Relaxed structures: Mg3CdO4

In strained Mg3CdO4, one O atom in 16 (site 2 of 3) was replaced by F or Cl. All runs used one cell of 32 atoms, in which the atoms and the lattice normal to the strained plane relaxed.

Mg3CdO4 (P4/mmm), under -1% of biaxial strain in the (001) plane, relaxed in PBEsol (VASP):
{"group": "P4/mmm", "cell": {"a": 4.352, "c": 4.431}, "sites": [["Cd", "1a", 0, 0, 0], ["Mg", "1c", 0.5, 0.5, 0], ["Mg", "2e", 0, 0.5, 0.5], ["O", "1b", 0, 0, 0.5], ["O", "1d", 0.5, 0.5, 0.5], ["O", "2f", 0, 0.5, 0]]}

Mg3CdO4 (P4/mmm), under -1% of biaxial strain in the (001) plane, relaxed in PBE (CP2K):
{"group": "P4/mmm", "cell": {"a": 4.352, "c": 4.589}, "sites": [["Cd", "1a", 0, 0, 0], ["Mg", "1c", 0.5, 0.5, 0], ["Mg", "2e", 0, 0.5, 0.5], ["O", "1b", 0, 0, 0.5], ["O", "1d", 0.5, 0.5, 0.5], ["O", "2f", 0, 0.5, 0]]}

F substituting for O (site 2 of 3) in Mg3CdO4 (P4/mmm), under -1% of biaxial strain in the (001) plane, 1 in 16, relaxed in PBEsol (VASP):
{"group": "I4/mmm", "cell": {"a": 8.703, "c": 9.032}, "sites": [["Cd", "4d", 0, 0.5, 0.25], ["Cd", "4e", 0, 0, 0.2573], ["F", "2a", 0, 0, 0], ["Mg", "8f", 0.25, 0.25, 0.25], ["Mg", "8i", 0, 0.2624, 0], ["Mg", "8j", 0, 0.2493, 0.5], ["O", "2b", 0, 0, 0.5], ["O", "4c", 0, 0.5, 0], ["O", "8h", 0.2485, 0.2485, 0.5], ["O", "16n", 0, 0.249, 0.2412]]}

F substituting for O (site 2 of 3) in Mg3CdO4 (P4/mmm), under -1% of biaxial strain in the (001) plane, 1 in 16, relaxed in PBE (CP2K):
{"group": "I4/mmm", "cell": {"a": 8.703, "c": 9.438}, "sites": [["Cd", "4d", 0, 0.5, 0.25], ["Cd", "4e", 0, 0, 0.2609], ["F", "2a", 0, 0, 0], ["Mg", "8f", 0.25, 0.25, 0.25], ["Mg", "8i", 0, 0.2603, 0], ["Mg", "8j", 0, 0.2506, 0.5], ["O", "2b", 0, 0, 0.5], ["O", "4c", 0, 0.5, 0], ["O", "8h", 0.2462, 0.2462, 0.5], ["O", "16n", 0, 0.2488, 0.2332]]}

Cl substituting for O (site 2 of 3) in Mg3CdO4 (P4/mmm), under -1% of biaxial strain in the (001) plane, 1 in 16, relaxed in PBEsol (VASP):
32
Lattice="4.3502 -4.3502 -4.8343 -4.3502 -4.3529 4.8368 -4.3529 -4.3502 -4.8368" pbc="T T T"
O -2.192 -8.785 -4.961
O 0.074 -6.52 -4.961
Mg -2.309 -6.403 -4.921
Cd -4.376 -8.684 -4.759
Cd -0.028 -4.335 -4.759
Mg -2.263 -10.949 -4.666
Mg 2.237 -6.449 -4.666
O -4.39 -10.853 -4.37
O 2.142 -4.322 -4.37
O -2.167 -6.545 -2.757
Mg -2.165 -8.667 -2.746
Mg -0.044 -6.547 -2.746
O -0.064 -8.648 -2.52
Cl -4.315 -4.397 -2.526
O -4.269 -8.676 -2.38
O -0.036 -4.442 -2.38
Mg -4.263 -10.655 -2.294
Mg -6.563 -8.651 -2.287
Mg 1.943 -4.448 -2.294
Mg -0.061 -2.148 -2.287
O 2.08 -2.088 -2.313
Mg -4.272 -6.746 -2.172
Mg -1.965 -4.44 -2.172
Cd -0.154 -8.557 -0.318
O -6.591 -8.643 -0.22
O -0.069 -2.121 -0.22
O -4.288 -6.535 -0.116
O -2.176 -4.424 -0.116
Cd -4.344 -4.368 0.096
Mg -2.158 -6.554 0.428
O -6.465 -6.496 2.306
O -2.216 -2.247 2.306

Cl substituting for O (site 2 of 3) in Mg3CdO4 (P4/mmm), under -1% of biaxial strain in the (001) plane, 1 in 16, relaxed in PBE (CP2K):
32
Lattice="4.35 -4.35 -5.1497 -4.35 -4.3531 5.1526 -4.3531 -4.35 -5.1526" pbc="T T T"
O -2.198 -8.783 -5.377
O 0.071 -6.514 -5.377
Mg -2.301 -6.41 -5.201
Cd -4.379 -8.669 -4.99
Cd -0.042 -4.332 -4.99
Mg -2.261 -10.948 -4.902
Mg 2.236 -6.45 -4.902
O -4.395 -10.848 -4.589
O 2.136 -4.317 -4.589
O -2.158 -6.554 -3.01
Mg -2.159 -8.68 -2.882
Mg -0.032 -6.553 -2.882
O -0.065 -8.647 -2.672
Cl -4.299 -4.412 -2.716
O -4.264 -8.679 -2.555
O -0.032 -4.448 -2.555
Mg -4.279 -10.668 -2.435
Mg -6.555 -8.652 -2.366
Mg 1.957 -4.433 -2.435
Mg -0.06 -2.157 -2.366
Mg -4.266 -6.755 -2.257
Mg -1.957 -4.446 -2.257
Cd -0.187 -8.525 -0.352
O -6.599 -8.627 -0.312
O -0.085 -2.113 -0.312
O -4.278 -6.537 -0.226
O -2.175 -4.434 -0.226
Cd -4.347 -4.365 0.149
Mg -2.173 -6.539 0.507
O -6.438 -6.495 2.363
O -2.217 -2.274 2.363
O -2.28 -6.432 2.639
